Crystal record: AlWMo2N4 (P-3m1)

AlWMo2N4 was built from VWMo2N4 (P-3m1; itself made from MoN by substitution) by replacing V by Al.

The geometry is from r2SCAN (VASP, 520 eV cutoff) under symmetry constraints. Values from PBEsol (VASP) and the machine-learned potential PET-MAD-S 1.6 follow a separate relaxation.

Computing times, on virtual CPUs of a shared server
Method | k-points | One run
r2SCAN (VASP) | 15×15×3 | not given
r2SCAN (GPAW) | 15×15×3 | 2.3 min on 6 CPUs
PBEsol (VASP) | 15×15×3 | not given
TPSS (Quantum ESPRESSO) | 15×15×3 | not given
PET-MAD-S 1.6 | n/a | under 1 s on 1 CPU
One run is the wall time to compute the 8-atom cell from scratch, at fixed geometry with those k-points, plus any analysis of its bands, orbitals and charges, which differs between methods.

The density of states is a broadened average over interpolated bands, and can be 20% or more from the value at the Fermi level itself.

Property | r2SCAN | PBEsol | PET-MAD-S 1.6
Formation energy (eV/atom) | −0.583 | −0.644 | −0.626
Volume per atom (Å³) | 9.70 | 9.57 | 9.65
Bulk modulus (GPa) | n/a | n/a | 296
Density of states at E_F (states/eV per atom) | 0.39 | 0.39 | n/a

It has no band gap in r2SCAN, and the states at the Fermi level are mainly Mo d.

At 0 K, PET-MAD-S 1.6 finds it unstable, with imaginary vibration in a supercell of 32 atoms (down to 116i cm⁻¹).

The crystal is trigonal (P-3m1). Its primitive cell in POSCAR format:
AlWMo2N4
1.0
1.4212 -2.4616 0
1.4212 2.4616 0
0 0 11.0851
N Al Mo W
4 1 2 1
Direct
0.6667 0.3333 0.3947
0.3333 0.6667 0.6053
0.3333 0.6667 0.867
0.6667 0.3333 0.133
0 0 0.5
0 0 0.2595
0 0 0.7405
0 0 0